Computed properties of ZrW2N3 (I4/mmm)

ZrW2N3 was modelled from ZrTi2N3 (I4/mmm; itself made from TiN by substitution) by replacing Ti by W.

The geometry is from PBEsol (420 eV cutoff) under symmetry constraints. Values from the machine-learned potential PET-OMat-S follow a separate relaxation.

Computing times, on virtual CPUs of a shared Intel Xeon (Granite Rapids) server
Method | k-points | One run
PBEsol | 13×13×13 | 71 s on 1 CPU
r2SCAN | 13×13×13 | 1.9 min on 1 CPU
PET-OMat-S | n/a | under 1 s on 1 CPU
One run is the wall time to compute the 6-atom cell from scratch, at fixed geometry with those k-points, plus any analysis of its bands, orbitals and charges, which differs between methods.

A machine-learned potential finds that this structure, once disturbed, distorts and gains at least 159 meV per atom. The density of states is a broadened average over interpolated bands, and can be 20% or more from the value at the Fermi level itself.

The crystal is tetragonal (I4/mmm). Its primitive cell in extended XYZ format, in Å:
6
Lattice="0 -3.1016 0 -3.1016 0 0 1.5508 -1.5508 -6.5649" pbc="T T T"
N 0 -3.102 -2.32
N -1.551 -1.551 -4.245
N -1.551 -1.551 0
W -1.551 -1.551 -2.103
W 0 -3.102 -4.462
Zr 0 0 0

Property | PBEsol | PET-OMat-S
Formation energy (eV/atom) | −0.592 | −0.452
Volume per atom (Å³) | 10.53 | 10.89
Density of states at E_F (states/eV per atom) | 0.51 | n/a
Highest phonon at Γ (cm⁻¹) | 626 | 610

It has no band gap in PBEsol, and the states at the Fermi level are mainly W d.

At 0 K, PBEsol finds it unstable, with imaginary vibration at the zone centre (down to 104i cm⁻¹).